Ti2ZrNbSi4 (Pm)

This crystal was derived from Ti2ZrMoSi4 (Pm; itself made from TiSi by substitution) by replacing Mo by Nb.

Method
The geometry is from PBE (VASP, 450 eV cutoff) under symmetry constraints. Values from the machine-learned potential PET-OMat-S follow a separate relaxation.

Computing times, on virtual CPUs of a shared server
Method | k-points | One run
PBE (VASP) | 8×11×6 | 3.4 min on 2 CPUs
r2SCAN+rVV10 (VASP) | 8×11×6 | 4.8 min on 4 CPUs
PET-OMat-S | n/a | under 1 s on 1 CPU
One run is the wall time to compute the 8-atom cell from scratch, at fixed geometry with those k-points, plus any analysis of its bands, orbitals and charges, which differs between methods.

The density of states is a broadened average over interpolated bands, and can be 20% or more from the value at the Fermi level itself.

Properties
Property | Method and value
Formation energy (eV/atom) | PBE gives −0.757, PET-OMat-S gives −0.760
Volume per atom (Å³) | PBE gives 15.74, PET-OMat-S gives 15.76
Bulk modulus (GPa) | PET-OMat-S gives 151
Density of states at E_F (states/eV per atom) | PBE gives 0.47

It has no band gap in PBE, and the states at the Fermi level are mainly Ti d and Nb d.

Stability
At 0 K, PET-OMat-S finds no imaginary vibration in a supercell of 64 atoms.

Structure
The crystal is monoclinic (Pm). Its primitive cell in POSCAR format:
Ti2ZrNbSi4
1.0
5.1093 0 0.0293
0 -3.7087 0
0.116 0 -6.6436
Si Ti Zr Nb
4 2 1 1
Direct
0.8591 0.5 0.5349
0.1396 0 0.4429
0.3573 0 0.9695
0.6439 0.5 0.0529
0.6277 0 0.3244
0.1267 0.5 0.1741
0.3715 0.5 0.6763
0.8742 0 0.8251